TlSbPF (R3m)

The starting structure is that of CdO (Fm-3m), with Cd replaced by equal parts of Tl and Sb and O replaced by equal parts of P and F in one ordered arrangement. Relaxed with rev-vdW-DF2 (VASP) in place of rev-vdW-DF2 (Quantum ESPRESSO), this cell has proportions that differ by 2%, so its geometry is uncertain.

Structure relaxed by rev-vdW-DF2 in the program Quantum ESPRESSO.

Computing times, on virtual CPUs of a shared server
Method | k-points | One run
rev-vdW-DF2 (Quantum ESPRESSO) | 8×8×8 | 3.9 min on 4 CPUs
One run is the wall time to compute the 4-atom cell from scratch, at fixed geometry with those k-points, plus any analysis of its bands, orbitals and charges, which differs between methods.

The formation energy's elemental references include orthorhombic P.

Property | rev-vdW-DF2
Formation energy (eV/atom) | −0.779
Volume per atom (Å³) | 23.80

It has no band gap in rev-vdW-DF2. Local-orbital LDA in the program SIESTA disagrees on the volume per atom, giving 21.49 Å³.

data_TlSbPF
_symmetry_space_group_name_H-M 'R3m'
_symmetry_Int_Tables_number 160
_cell_length_a 3.863
_cell_length_b 3.863
_cell_length_c 22.096
_cell_angle_alpha 90
_cell_angle_beta 90
_cell_angle_gamma 120
loop_
_atom_site_label
_atom_site_fract_x
_atom_site_fract_y
_atom_site_fract_z
F1 0 0 0.2437
P1 0 0 0.7339
Sb1 0 0 0.0039
Tl1 0 0 0.5185

Tl has 3 F at 2.58 Å; Sb has 3 P at 2.63 Å.